Relaxed structures from a DFT study of Sb on Ti's site in SrTiO3 (Pm-3m)

They can include metastable forms and reference structures, such as a clean host or a free molecule. Learned potentials proposed many of the starting structures, and made any amorphous part.

A periodic cell (O36SbSr12Ti11, charge +1), relaxed in r2SCAN:
60
Lattice="3.9067 7.8133 3.9067 3.9067 3.9067 -7.8133 -3.9067 7.8133 -3.9067" pbc="T T T"
O 1.949 7.818 -9.766
O 0.001 9.768 -9.764
Sr 3.882 7.83 -7.836
O 1.958 9.763 -7.817
Sr -0.026 11.699 -7.785
Sr 3.929 11.7 -7.789
O 1.947 13.672 -7.813
Sr 3.93 15.642 -7.788
O 0.002 5.869 -5.86
Ti 1.911 5.857 -5.863
O 3.905 5.855 -5.869
O 1.956 7.812 -5.862
O 5.859 7.815 -5.855
Ti -1.959 9.764 -5.901
O -0.002 9.766 -5.869
Ti 1.948 9.765 -5.856
O 3.909 9.774 -5.86
O 1.95 11.721 -5.859
O 0.002 13.674 -5.852
O 3.909 13.671 -5.867
Ti 5.858 13.672 -5.86
O 1.955 15.628 -5.856
Ti 1.955 13.674 -5.819
O 1.946 1.958 -3.904
Sr 0.007 3.903 -3.91
O 1.952 5.864 -3.909
Sr 0.026 7.791 -3.932
Sr 3.876 7.833 -3.883
O -1.947 9.769 -3.908
O 1.953 9.762 -3.905
O 5.862 9.77 -3.908
Sr 0.023 11.741 -3.937
Sr 3.897 11.723 -3.904
O 1.96 13.668 -3.91
O 5.854 13.67 -3.91
Sr 3.902 15.622 -3.899
O 1.956 3.905 -1.956
O -0.003 5.851 -1.954
Ti 1.956 5.858 -1.958
O -1.951 7.811 -1.958
O 1.949 7.814 -1.953
Sb -1.955 9.766 -1.955
O 3.904 9.756 -1.953
Ti 5.882 9.766 -1.977
O 1.962 11.72 -1.956
O 5.85 11.719 -1.952
O -0.002 13.671 -1.956
O 1.951 15.625 -1.958
O -0.003 1.955 -1.949
Ti -1.942 5.827 -1.941
O 0 9.772 -1.945
Ti 1.993 9.767 -1.95
Ti 1.929 13.672 -1.93
O 1.947 5.863 0.002
Sr 3.909 7.815 -0.008
O 1.958 9.769 0.003
O 1.95 13.668 0.001
Ti 1.939 5.891 1.94
O 1.957 7.808 1.953
Sr 3.883 7.798 3.883

A periodic cell (O36SbSr12Ti11, charge -1), relaxed in r2SCAN:
60
Lattice="3.9067 7.8133 3.9067 3.9067 3.9067 -7.8133 -3.9067 7.8133 -3.9067" pbc="T T T"
Ti 1.931 9.768 -9.756
Sb 1.932 13.696 -9.783
O -0.011 9.86 -9.677
O 1.864 7.829 -9.634
Sr 3.818 7.866 -7.857
O 2.097 9.893 -7.832
Sr -0.081 11.693 -7.819
Sr 3.903 11.711 -7.794
O 1.807 13.377 -7.766
Sr 3.937 15.666 -7.768
O 0.048 9.675 -6.118
O 2.062 7.802 -5.98
O 3.906 13.613 -5.993
O 2.016 15.611 -6.049
O 3.748 5.532 -5.896
Ti 1.909 5.871 -5.898
Ti -1.973 9.798 -5.895
Ti 1.909 9.795 -5.869
Ti 5.823 9.775 -5.857
Ti 1.935 13.708 -5.881
O -0.037 5.934 -5.767
O 3.899 9.879 -5.761
O 1.872 11.691 -5.689
O 5.807 7.991 -5.385
O -1.551 9.799 -4.081
Sr -0.008 7.773 -3.957
Sr -0.023 3.95 -3.896
O 1.994 6.013 -3.877
Sr 3.814 7.84 -3.873
O 1.79 9.6 -3.897
O 5.935 10.078 -3.861
Sr 3.877 11.743 -3.922
Sr 0.035 11.789 -3.949
O 5.707 13.561 -3.904
O 2.047 13.773 -3.931
Sr 3.859 15.626 -3.94
O -1.82 7.763 -2.15
O 2.02 3.897 -2.117
O 3.874 9.625 -2.073
O 2.016 11.704 -2.11
O 0.001 13.625 -2.055
O -0.002 5.741 -2.022
Ti 1.927 5.884 -1.964
Ti 1.943 9.803 -1.957
Ti 5.814 9.825 -1.983
Ti 1.929 13.704 -1.962
O 1.862 15.606 -1.887
O 0.008 2.049 -1.768
O 3.892 5.928 -1.838
O 1.869 7.786 -1.776
O 5.64 11.697 -1.759
O 0.058 9.809 -1.662
O 1.843 5.643 0.027
Sr 3.895 7.823 -0.024
O 5.741 9.604 -0.032
O 2.132 9.928 0.028
O 1.857 13.533 -0.016
O 2.045 7.861 1.806
Ti 1.946 9.752 1.928
Sr 3.902 7.797 3.856

A periodic cell (O36SbSr12Ti11, charge +1), relaxed in r2SCAN:
60
Lattice="3.9067 7.8133 3.9067 3.9067 3.9067 -7.8133 -3.9067 7.8133 -3.9067" pbc="T T T"
Ti 1.942 9.739 -9.757
O -0.02 9.878 -9.778
Sb 1.93 13.674 -9.769
O 1.829 7.821 -9.649
Sr 3.863 7.828 -7.842
O 1.929 9.892 -7.822
Sr -0.051 11.695 -7.796
Sr 3.908 11.7 -7.794
O 1.943 13.507 -7.818
Sr 3.901 15.64 -7.789
O 2.041 7.813 -5.972
O 2.028 15.625 -5.981
O 3.886 5.71 -5.854
Ti 1.889 5.861 -5.882
O -0.015 5.976 -5.875
Ti -1.985 9.746 -5.907
O -0.02 9.67 -5.86
Ti 1.925 9.773 -5.862
Ti 5.821 9.793 -5.887
O 3.888 9.88 -5.868
O 3.888 13.574 -5.851
Ti 5.834 13.674 -5.876
Ti 1.93 13.682 -5.822
O -2.073 7.819 -5.739
O 5.702 7.811 -5.696
O 1.837 11.721 -5.741
O 1.922 5.979 -3.907
Sr 0.008 7.79 -3.946
Sr 3.849 7.829 -3.883
O 1.938 9.653 -3.903
O -1.987 9.934 -3.906
O 5.828 9.893 -3.903
Sr -0.005 11.739 -3.938
Sr 3.876 11.726 -3.914
Sr 7.768 11.705 -3.937
O 5.847 13.558 -3.907
O 1.926 13.791 -3.912
Sr 3.871 15.624 -3.908
O 1.934 17.464 -3.903
O 2.026 3.91 -2.075
O -1.836 7.817 -2.119
O 2.048 11.727 -2.066
O -0.027 2.054 -1.963
Ti 1.931 5.841 -1.977
O 3.884 5.959 -1.957
Ti 1.969 9.752 -1.96
Ti 5.856 9.778 -1.988
O -0.024 9.918 -1.959
O -0.025 5.75 -1.945
O 3.876 9.653 -1.939
O -0.022 13.562 -1.941
Ti 1.905 13.651 -1.931
O 1.822 7.821 -1.838
O 5.723 11.717 -1.838
O 1.934 5.739 0.009
Sr 3.887 7.805 -0.014
O 1.921 9.885 0.005
Sr 3.886 11.709 -0.009
O 1.942 13.548 -0.003
O 2.037 7.808 1.84

A periodic cell (O78SbSr26Ti25, charge +1), relaxed in r2SCAN:
130
Lattice="11.72 3.9067 0 0 11.72 -3.9067 3.9067 0 11.72" pbc="T T T"
O 0.001 5.864 -1.951
O 1.952 7.821 -1.952
O 5.863 7.815 -1.952
Ti 1.959 9.721 -1.954
O 3.905 9.764 -1.953
Ti 5.863 9.77 -1.955
O 7.813 9.765 -1.955
Ti 9.761 9.77 -1.96
O 1.956 11.717 -1.954
O 5.859 11.723 -1.954
O 9.762 11.724 -1.955
O 7.804 13.672 -1.956
Ti 9.782 13.675 -1.956
O 11.718 13.672 -1.952
O 1.957 1.955 -0.003
O 5.857 1.954 0
Sr 3.936 3.936 -0.033
Sr 7.811 3.907 -0.01
O 1.951 5.863 0.002
O 5.865 5.859 0.002
O 9.765 5.859 0
Sr 3.917 7.817 -0.001
Sr 7.806 7.822 -0.003
Sr 11.687 7.845 -0.028
O 1.952 9.764 -0.002
O 5.859 9.77 0
O 9.768 9.763 -0.001
Sr 3.939 11.685 0.029
Sr 7.823 11.712 0.003
Sr 11.707 11.719 0.001
O 9.761 13.677 -0.002
Ti 5.906 1.95 1.945
O 11.72 13.672 1.948
Sb 1.952 1.952 1.953
O 3.907 1.956 1.958
O 1.952 3.908 1.953
O 5.864 3.906 1.953
O 9.761 3.907 1.952
Ti 1.945 5.907 1.956
O 3.907 5.863 1.951
Ti 5.842 5.858 1.954
O 7.822 5.862 1.954
Ti 9.723 5.86 1.96
O 11.718 5.857 1.951
O 1.951 7.806 1.953
O 5.865 7.81 1.954
O 9.768 7.811 1.952
Ti 1.95 9.783 1.954
O 3.905 9.761 1.952
Ti 5.867 9.761 1.959
O 7.814 9.768 1.954
Ti 9.766 9.763 1.955
O 11.722 9.77 1.953
O 5.855 11.721 1.956
O 9.763 11.719 1.953
Ti 9.761 13.67 1.959
O 1.95 1.952 3.909
O 5.862 1.953 3.905
Sr 3.936 3.94 3.939
Sr 7.813 3.907 3.916
Sr 11.689 3.879 3.939
O 1.954 5.862 3.906
O 5.862 5.856 3.905
O 9.767 5.858 3.906
Sr 3.909 7.821 3.916
Sr 7.807 7.818 3.912
Sr 11.689 7.842 3.937
O 5.859 9.766 3.906
O 9.768 9.763 3.907
Sr 3.908 11.708 3.908
Sr 7.818 11.713 3.901
Sr 11.711 11.727 3.913
O 9.769 13.675 3.906
O 13.67 13.667 3.903
Ti 5.858 1.95 5.839
O 1.954 0 5.864
O 3.905 1.95 5.86
O 7.809 1.953 5.866
O 5.858 3.905 5.864
O 9.768 3.906 5.857
O 3.908 5.859 5.857
Ti 5.864 5.866 5.863
O 7.813 5.859 5.859
Ti 9.767 5.86 5.862
O 11.722 5.86 5.864
Ti 13.671 5.865 5.907
O 5.86 7.813 5.856
O 9.768 7.812 5.858
O 13.674 7.812 5.86
O 3.905 9.769 5.861
Ti 5.859 9.765 5.862
O 7.813 9.768 5.863
Ti 9.766 9.765 5.86
O 11.72 9.764 5.857
Ti 13.676 9.767 5.859
O 5.859 11.722 5.859
O 9.763 11.721 5.861
O 13.672 11.72 5.863
Ti 9.761 13.676 5.857
O 11.718 13.677 5.86
Ti 13.667 13.669 5.855
O 5.857 1.952 7.819
Sr 3.907 3.919 7.809
Sr 7.819 3.911 7.806
Sr 11.71 3.905 7.822
O 5.863 5.868 7.817
O 9.761 5.861 7.814
O 13.676 5.861 7.807
Sr 3.903 7.806 7.804
Sr 7.82 7.808 7.809
Sr 11.715 7.819 7.82
O 5.857 9.764 7.815
O 9.765 9.77 7.813
O 13.675 9.768 7.813
Sr 7.841 11.688 7.782
Sr 11.727 11.715 7.805
O 13.671 13.68 7.813
Sr 15.6 15.593 7.782
Ti 5.861 1.947 9.72
O 3.908 1.954 9.764
O 7.81 1.955 9.762
O 5.857 3.907 9.763
O 9.763 3.909 9.771
O 13.676 3.909 9.761
Ti 5.862 5.844 9.769
O 7.812 5.865 9.774
Ti 9.771 5.866 9.763
O 11.724 5.86 9.762
Ti 13.676 5.86 9.786
O 13.679 7.812 9.764

A periodic cell (O36SbSr12Ti11, charge +1), relaxed in r2SCAN:
60
Lattice="3.9067 7.8133 3.9067 3.9067 3.9067 -7.8133 -3.9067 7.8133 -3.9067" pbc="T T T"
Sb 1.946 13.673 -9.761
O 1.861 7.819 -9.674
Ti 1.964 9.735 -9.749
O -0.006 9.849 -9.687
Sr 3.876 7.83 -7.836
O 2.03 9.86 -7.819
Sr -0.036 11.696 -7.787
Sr 3.923 11.704 -7.791
O 1.837 13.549 -7.813
Sr 3.916 15.641 -7.781
O 3.901 5.745 -5.973
Ti 1.906 5.86 -5.872
O 2.034 7.811 -5.945
O -0.006 9.685 -5.945
Ti -1.967 9.761 -5.901
Ti 1.941 9.769 -5.854
Ti 5.837 9.795 -5.881
O 3.9 13.594 -5.945
Ti 5.852 13.673 -5.865
O 2.023 15.625 -5.944
O -0.002 5.945 -5.784
O -2.04 7.812 -5.766
O 3.9 9.857 -5.778
O 1.868 11.719 -5.766
Ti 1.95 13.676 -5.816
O 5.743 7.812 -5.736
O 2.029 5.95 -3.907
Sr 0.024 7.791 -3.934
Sr 3.873 7.834 -3.881
O 1.865 9.675 -3.899
O -1.853 9.887 -3.901
O 5.926 9.856 -3.9
Sr 0.022 11.745 -3.931
Sr 3.892 11.723 -3.902
O 5.763 13.584 -3.907
O 2.029 13.757 -3.909
Sr 3.894 15.623 -3.9
O -1.852 7.812 -2.079
O 2.023 3.905 -2.038
O -0.01 5.769 -2.03
Ti 1.953 5.857 -1.968
O 3.892 9.679 -2.021
Ti 1.987 9.766 -1.95
Ti 5.879 9.774 -1.981
O 2.033 11.72 -2.04
O -0.01 13.588 -2.026
O -0.009 2.03 -1.86
O 3.898 5.937 -1.86
O 1.861 7.814 -1.861
O 5.763 11.716 -1.86
Ti 1.922 13.666 -1.924
O -0.01 9.876 -1.839
O 1.861 5.77 0.012
Sr 3.905 7.816 -0.007
O 5.771 9.68 0.01
O 2.03 9.856 0.009
Sr 3.91 11.713 -0.006
O 1.869 13.575 0.001
O 2.03 7.807 1.869
Sr 3.876 7.792 3.874

A periodic cell (O78SbSr26Ti25, charge +1), relaxed in r2SCAN:
130
Lattice="11.72 3.9067 0 0 11.72 -3.9067 3.9067 0 11.72" pbc="T T T"
Ti 1.962 9.722 -1.952
O 3.907 9.734 -1.964
Ti 5.862 9.769 -1.956
O 7.814 9.791 -1.951
Ti 9.764 9.77 -1.964
O 1.999 11.719 -2.007
O 9.788 11.723 -1.973
O 7.805 13.638 -1.982
Ti 9.785 13.678 -1.959
O 1.929 7.822 -1.919
O 5.826 11.724 -1.945
O 11.72 13.707 -1.941
O 5.829 1.944 -0.001
O 2 2.004 -0.005
Sr 3.937 3.933 -0.034
Sr 7.811 3.906 -0.012
O 1.941 5.824 -0.001
O 9.734 5.844 -0.005
O 5.887 5.871 -0.001
Sr 3.918 7.816 -0.003
Sr 7.807 7.821 -0.005
Sr 11.692 7.842 -0.029
O 1.965 9.804 -0.005
O 5.855 9.758 -0.002
O 9.774 9.776 -0.004
Sr 3.936 11.692 0.023
Sr 7.824 11.712 -0.001
Sr 11.708 11.719 -0.003
O 9.742 13.664 -0.005
Ti 5.906 1.951 1.94
O 5.904 3.908 1.937
O 3.907 5.829 1.935
O 11.719 5.811 1.904
Ti 1.943 5.906 1.948
O 1.978 7.806 1.914
O 9.803 7.809 1.94
O 7.814 9.741 1.946
O 5.874 11.72 1.936
O 11.721 13.651 1.928
Sb 1.955 1.954 1.952
O 3.911 2.001 1.997
O 1.908 3.909 2
O 9.723 3.906 1.964
Ti 5.842 5.856 1.951
O 7.824 5.896 1.976
Ti 9.724 5.861 1.961
O 5.839 7.811 1.966
Ti 1.952 9.789 1.952
O 3.905 9.781 1.96
Ti 5.865 9.761 1.959
Ti 9.768 9.765 1.95
O 11.72 9.801 1.959
O 9.741 11.719 1.96
Ti 9.761 13.669 1.956
O 1.907 1.903 3.907
O 5.896 1.97 3.906
Sr 3.934 3.936 3.931
Sr 7.816 3.909 3.913
Sr 11.69 3.881 3.936
O 5.846 5.837 3.903
O 1.967 5.899 3.902
O 9.799 5.87 3.902
Sr 3.91 7.823 3.909
Sr 7.807 7.818 3.911
Sr 11.694 7.842 3.935
O 5.87 9.788 3.906
O 9.761 9.755 3.904
Sr 3.907 11.71 3.906
Sr 7.817 11.711 3.897
Sr 11.713 11.728 3.909
O 13.657 13.636 3.903
O 9.796 13.684 3.903
O 3.905 1.939 5.825
Ti 5.861 1.949 5.833
O 9.783 3.906 5.845
O 7.816 5.848 5.835
O 5.87 7.813 5.828
O 13.685 7.811 5.824
O 3.906 9.76 5.846
O 11.721 9.754 5.847
O 9.776 11.721 5.848
O 7.812 1.968 5.892
O 5.848 3.905 5.884
O 13.658 3.904 5.898
O 3.908 5.868 5.867
Ti 5.867 5.865 5.859
Ti 9.772 5.86 5.862
O 11.722 5.872 5.896
Ti 13.674 5.869 5.904
O 9.757 7.813 5.866
Ti 5.859 9.762 5.863
O 7.814 9.777 5.868
Ti 9.767 9.766 5.858
Ti 13.677 9.771 5.851
O 5.852 11.723 5.891
O 13.664 11.721 5.886
Ti 9.758 13.675 5.853
O 11.717 13.688 5.878
Ti 13.666 13.67 5.855
O 5.828 1.926 7.817
Sr 3.909 3.917 7.808
Sr 7.819 3.91 7.8
Sr 11.713 3.905 7.821
O 5.878 5.899 7.811
O 9.736 5.851 7.811
O 13.708 5.887 7.804
Sr 3.904 7.806 7.805
Sr 7.82 7.807 7.808
Sr 11.718 7.821 7.818
O 5.847 9.729 7.812
O 13.666 9.745 7.808
O 9.773 9.777 7.811
Sr 7.841 11.69 7.78
Sr 11.728 11.715 7.801
O 13.688 13.698 7.811
Sr 15.601 15.595 7.783
Ti 5.859 1.944 9.716
O 7.812 1.943 9.726
O 5.874 3.91 9.722
O 13.686 3.909 9.735
O 11.723 5.846 9.729
O 3.91 1.966 9.797
O 9.751 3.909 9.776
O 3.909 5.847 9.755
Ti 5.862 5.839 9.764
O 7.813 5.883 9.787
Ti 9.773 5.867 9.76
Ti 13.676 5.862 9.787
O 9.792 7.815 9.755
O 13.661 7.813 9.778

A periodic cell (O36SbSr12Ti11, charge +1), relaxed in HSE06:
60
Lattice="3.9067 7.8133 3.9067 3.9067 3.9067 -7.8133 -3.9067 7.8133 -3.9067" pbc="T T T"
O 1.947 7.82 -9.768
Ti 1.963 9.73 -9.755
Sr 3.879 7.831 -7.84
O 1.959 9.763 -7.82
Sr -0.025 11.696 -7.785
O 1.945 13.67 -7.811
O 0.007 5.87 -5.858
Ti 1.907 5.855 -5.864
O 3.904 5.855 -5.87
O 1.956 7.811 -5.861
O 5.856 7.818 -5.857
Ti -1.958 9.762 -5.906
O -0.001 9.766 -5.87
Ti 1.948 9.765 -5.857
O 3.912 9.776 -5.86
Ti 5.848 9.801 -5.87
O 1.95 11.722 -5.856
O 3.909 13.67 -5.863
O 1.957 15.628 -5.855
O 3.903 17.58 -5.86
O 0 13.673 -5.848
Ti 1.955 13.676 -5.815
O 1.948 1.958 -3.9
O 1.952 5.863 -3.908
Sr 0.028 7.792 -3.932
Sr 3.879 7.834 -3.88
O -1.95 9.768 -3.909
O 1.957 9.762 -3.906
O 5.864 9.77 -3.904
Sr 0.024 11.738 -3.933
Sr 3.899 11.723 -3.9
Sr 7.783 11.705 -3.934
O 1.959 13.668 -3.915
O 5.853 13.672 -3.911
Sr 3.901 15.622 -3.898
O 1.956 3.905 -1.957
O -0.007 5.851 -1.956
Ti 1.955 5.859 -1.957
O -1.954 7.808 -1.961
O 1.952 7.815 -1.953
Sb -1.951 9.767 -1.952
O 3.899 9.757 -1.955
Ti 5.88 9.765 -1.976
O 1.963 11.722 -1.956
O 5.851 11.718 -1.95
O 0.003 13.673 -1.956
O 1.95 15.624 -1.957
O -0.002 1.955 -1.95
O 0.004 9.77 -1.947
Ti 1.998 9.769 -1.949
Ti 1.93 13.671 -1.931
O 1.947 5.864 0.006
Sr 0.022 7.797 0.023
Sr 3.911 7.819 -0.009
O 1.96 9.767 0.003
Sr 0.023 11.729 0.022
Sr 3.912 11.713 -0.006
O 1.947 13.669 -0.003
O 1.956 7.806 1.952
Ti 1.952 9.766 1.953

A periodic cell (O36SbSr12Ti11, net moment 1 μB), relaxed in HSE06:
60
Lattice="3.9067 7.8133 3.9067 3.9067 3.9067 -7.8133 -3.9067 7.8133 -3.9067" pbc="T T T"
Sb 1.941 13.672 -9.767
O 1.88 7.823 -9.674
Ti 1.953 9.723 -9.746
O -0.01 9.825 -9.701
Sr 3.873 7.83 -7.835
O 2.014 9.865 -7.828
Sr -0.041 11.696 -7.788
Sr 3.91 11.702 -7.793
O 1.841 13.535 -7.819
Sr 3.912 15.648 -7.785
O 3.894 5.771 -5.968
O 2.005 7.811 -5.954
O 1.998 15.62 -5.958
Ti 1.893 5.865 -5.87
O -0.008 9.707 -5.939
Ti -1.978 9.767 -5.914
Ti 5.827 9.809 -5.886
O 3.897 13.616 -5.937
Ti 5.841 13.674 -5.864
O -0.001 5.923 -5.792
O -2.019 7.814 -5.763
Ti 1.928 9.767 -5.844
O 3.902 9.833 -5.793
O 1.887 11.723 -5.763
Ti 1.942 13.68 -5.807
O 5.767 7.81 -5.716
O 2.014 5.947 -3.907
Sr 0.009 7.793 -3.933
Sr 3.869 7.836 -3.886
O 1.871 9.678 -3.905
O -1.861 9.902 -3.9
O 5.916 9.861 -3.902
Sr 0.012 11.747 -3.935
Sr 3.886 11.725 -3.906
Sr 7.779 11.702 -3.939
O 5.767 13.581 -3.915
O 2.013 13.766 -3.912
Sr 3.888 15.625 -3.899
O 1.997 3.897 -2.052
O -1.879 7.814 -2.094
O -0.015 5.789 -2.018
Ti 1.944 5.867 -1.974
O 3.888 9.698 -2.02
Ti 5.868 9.781 -1.984
O 2.013 11.726 -2.044
O -0.009 13.611 -2.016
O -0.01 2.007 -1.874
O 3.896 5.916 -1.872
O 1.878 7.809 -1.862
Ti 1.987 9.768 -1.949
O 5.778 11.707 -1.863
Ti 1.914 13.665 -1.927
O -0.009 9.85 -1.844
O 1.873 5.758 0.018
Sr 3.894 7.818 -0.009
O 5.779 9.669 0.006
O 2.026 9.855 0.012
Sr 3.897 11.719 -0.005
O 1.877 13.576 0
O 2.004 7.8 1.862

A periodic cell (O36SbSr12Ti11, charge -1), relaxed in HSE06:
60
Lattice="3.9067 7.8133 3.9067 3.9067 3.9067 -7.8133 -3.9067 7.8133 -3.9067" pbc="T T T"
Ti 1.929 9.758 -9.752
Sb 1.936 13.683 -9.777
O -0.004 9.862 -9.681
O 1.868 7.826 -9.646
Sr 3.824 7.879 -7.866
O 2.105 9.874 -7.835
Sr -0.082 11.691 -7.809
Sr 3.916 11.703 -7.789
O 1.824 13.39 -7.75
Sr 3.945 15.679 -7.761
O 0.066 9.67 -6.146
O 2.072 7.793 -5.964
O 3.907 13.613 -5.975
O 2.013 15.601 -6.036
O 3.678 5.478 -5.866
Ti 1.9 5.871 -5.901
Ti -1.974 9.798 -5.902
Ti 1.902 9.799 -5.88
Ti 1.931 13.718 -5.873
O -0.059 5.939 -5.78
Ti 5.816 9.773 -5.843
O 3.897 9.892 -5.764
O 1.869 11.683 -5.702
O 5.836 8.053 -5.347
O -1.517 9.762 -4.154
Sr 0.004 7.772 -3.966
Sr 0.027 11.793 -3.951
Sr -0.034 3.946 -3.887
O 1.963 6.008 -3.864
Sr 3.81 7.845 -3.873
O 1.8 9.613 -3.897
Sr 3.874 11.752 -3.915
O 5.717 13.572 -3.905
O 2.028 13.752 -3.933
Sr 3.855 15.623 -3.947
O 5.933 10.105 -3.846
O 2.033 3.893 -2.11
O -1.805 7.744 -2.122
O 3.875 9.611 -2.072
O 2.014 11.691 -2.091
O 0.001 5.734 -2.013
Ti 1.92 5.883 -1.972
Ti 1.951 9.804 -1.964
Ti 5.806 9.849 -1.982
O 0.004 13.643 -2.042
Ti 1.918 13.715 -1.963
O 3.893 5.922 -1.853
O 1.864 15.594 -1.923
O 0.013 2.05 -1.778
O 1.874 7.775 -1.784
O 5.596 11.687 -1.753
O 0.077 9.808 -1.683
O 1.855 5.666 0.037
Sr 3.895 7.828 -0.025
O 5.752 9.611 -0.047
O 2.122 9.912 0.029
O 1.868 13.551 -0.013
O 2.043 7.875 1.815
Ti 1.943 9.748 1.924
Sr 3.899 7.801 3.843

A periodic cell (O36SbSr12Ti11, charge +1), relaxed in DD-RSH-CAM:
60
Lattice="3.9067 7.8133 3.9067 3.9067 3.9067 -7.8133 -3.9067 7.8133 -3.9067" pbc="T T T"
O 1.947 7.821 -9.768
Ti 1.96 9.731 -9.758
Sr 3.877 7.833 -7.841
O 1.959 9.764 -7.822
Sr -0.026 11.694 -7.783
Sr 3.93 11.702 -7.789
O 1.945 13.67 -7.817
O 0.01 5.869 -5.857
Ti 1.909 5.855 -5.864
O 3.911 5.855 -5.87
O 1.957 7.811 -5.86
O 5.856 7.813 -5.857
Ti -1.958 9.762 -5.904
O 0 9.766 -5.868
Ti 1.949 9.765 -5.858
O 3.914 9.774 -5.861
Ti 5.85 9.8 -5.868
O 1.95 11.722 -5.857
O 3.908 13.67 -5.864
O 1.957 15.628 -5.857
O 3.901 17.581 -5.861
O 0 13.672 -5.85
Ti 1.955 13.676 -5.818
O 1.949 1.957 -3.897
O 1.953 5.863 -3.908
Sr 0.029 7.791 -3.933
Sr 3.878 7.836 -3.879
O -1.951 9.768 -3.903
O 1.956 9.762 -3.907
O 5.865 9.769 -3.901
Sr 0.025 11.739 -3.934
Sr 3.899 11.724 -3.899
Sr 7.782 11.704 -3.935
O 1.958 13.669 -3.918
O 5.854 13.672 -3.91
Sr 3.901 15.621 -3.898
O 1.957 3.905 -1.955
O -0.009 5.853 -1.956
Ti 1.954 5.859 -1.955
O -1.954 7.814 -1.961
O 1.951 7.815 -1.954
Sb -1.951 9.768 -1.952
O 3.896 9.757 -1.956
Ti 5.876 9.765 -1.972
O 1.961 11.721 -1.956
O 5.853 11.719 -1.95
O 0.005 13.672 -1.955
O 1.95 15.625 -1.955
O -0.002 1.955 -1.948
O -0.003 9.769 -1.947
Ti 1.995 9.769 -1.95
Ti 1.934 13.671 -1.935
O 1.947 5.863 0.009
Sr 3.911 7.819 -0.009
O 1.958 9.767 0.002
Sr 0.024 11.73 0.023
Sr 3.912 11.712 -0.006
O 1.947 13.67 -0.006
O 1.956 7.805 1.952
Ti 1.952 9.766 1.953

A periodic cell (O36SbSr12Ti11, charge -1), relaxed in DD-RSH-CAM:
60
Lattice="3.9067 7.8133 3.9067 3.9067 3.9067 -7.8133 -3.9067 7.8133 -3.9067" pbc="T T T"
Ti 1.93 9.752 -9.755
Sb 1.949 13.665 -9.757
O 1.872 7.822 -9.667
O -0.006 9.852 -9.69
Sr 3.818 7.884 -7.869
O 2.097 9.853 -7.837
Sr -0.076 11.694 -7.804
Sr 3.915 11.703 -7.79
Sr 3.934 15.674 -7.771
O 1.839 13.405 -7.74
O 0.073 9.677 -6.141
O 3.905 13.622 -5.957
O 2.006 15.597 -6.017
Ti 1.899 5.869 -5.892
O 2.066 7.793 -5.947
Ti -1.965 9.795 -5.91
Ti 1.909 9.801 -5.885
Ti 1.928 13.713 -5.866
O 3.658 5.482 -5.846
O -0.061 5.932 -5.793
Ti 5.827 9.784 -5.837
O 3.902 9.881 -5.772
O 1.878 11.684 -5.712
O 5.848 8.074 -5.367
O -1.535 9.742 -4.176
Sr 0 7.771 -3.966
Sr 0.029 11.784 -3.958
Sr -0.035 3.949 -3.892
O 1.946 5.994 -3.861
Sr 3.817 7.843 -3.87
O 1.814 9.626 -3.898
Sr 3.874 11.749 -3.915
O 5.73 13.584 -3.903
O 2.017 13.737 -3.933
Sr 3.858 15.626 -3.941
O 5.929 10.1 -3.844
O 2.025 3.898 -2.095
O -1.812 7.733 -2.098
O 3.873 9.618 -2.064
O 2.006 11.694 -2.075
O 0 5.734 -2.002
Ti 1.917 5.888 -1.972
Ti 1.954 9.805 -1.962
Ti 5.799 9.85 -1.979
O 0.011 13.657 -2.032
Ti 1.923 13.721 -1.965
O 3.891 5.912 -1.862
O 1.868 15.598 -1.949
O 0.017 2.046 -1.798
O 1.884 7.781 -1.798
O 5.592 11.687 -1.767
O 0.086 9.796 -1.705
O 5.759 9.625 -0.055
O 1.863 5.681 0.038
Sr 3.888 7.825 -0.025
O 2.111 9.9 0.028
O 1.871 13.561 -0.013
O 2.034 7.883 1.831
Ti 1.942 9.749 1.928
Sr 3.897 7.803 3.846

A periodic cell (O36SbSr12Ti11, net moment 1 μB), relaxed in DD-RSH-CAM:
60
Lattice="3.9067 7.8133 3.9067 3.9067 3.9067 -7.8133 -3.9067 7.8133 -3.9067" pbc="T T T"
Sb 1.947 13.672 -9.759
Ti 1.95 9.724 -9.733
O 1.915 11.724 -9.711
O 1.985 5.897 -7.792
O 1.911 9.723 -7.847
Sr -0.032 11.698 -7.785
Sr 3.906 11.694 -7.792
O 2 13.739 -7.815
Sr 3.912 15.64 -7.779
Ti 1.89 5.864 -5.881
O -1.931 7.841 -5.909
O 3.912 9.743 -5.924
Ti -1.975 9.765 -5.919
O 1.975 11.732 -5.931
O -0.008 13.622 -5.9
O 3.888 17.555 -5.9
O 3.906 5.886 -5.812
O 1.928 7.804 -5.836
O -0.006 9.792 -5.847
Ti 1.933 9.766 -5.823
O 5.809 11.7 -5.783
Ti 1.946 13.671 -5.8
O 3.893 13.7 -5.79
O 1.919 15.623 -5.819
O 1.993 9.816 -3.993
O 1.971 2.004 -3.897
O 1.898 5.781 -3.915
O -1.933 5.937 -3.909
Sr -0.001 7.782 -3.93
Sr 3.872 7.836 -3.881
O -2.002 9.716 -3.896
O 5.812 9.709 -3.898
Sr -0.004 11.743 -3.947
Sr 3.88 11.731 -3.898
Sr 7.775 11.711 -3.935
O 1.893 13.647 -3.929
Sr 3.88 15.626 -3.895
Ti 1.944 5.881 -1.978
O 1.967 7.721 -2.007
O -0.019 9.745 -2
Ti 5.856 9.77 -1.998
O -1.928 11.721 -1.997
O 5.867 11.71 -2.008
O 3.913 13.681 -1.99
O 1.925 3.883 -1.905
O -0.025 5.848 -1.922
Ti 1.972 9.766 -1.946
O 3.918 9.784 -1.911
O 1.932 11.812 -1.901
O -0.014 13.726 -1.91
Ti 1.9 13.651 -1.908
Sr -0.035 3.919 -0.04
O 1.985 5.888 0.024
Sr 3.906 7.82 -0.014
Sr 3.905 11.713 0.001
O 1.895 9.708 0.093
Ti 1.922 5.9 1.921
O 3.892 9.739 1.939
Ti 1.939 9.761 1.928
O 1.952 11.733 1.921
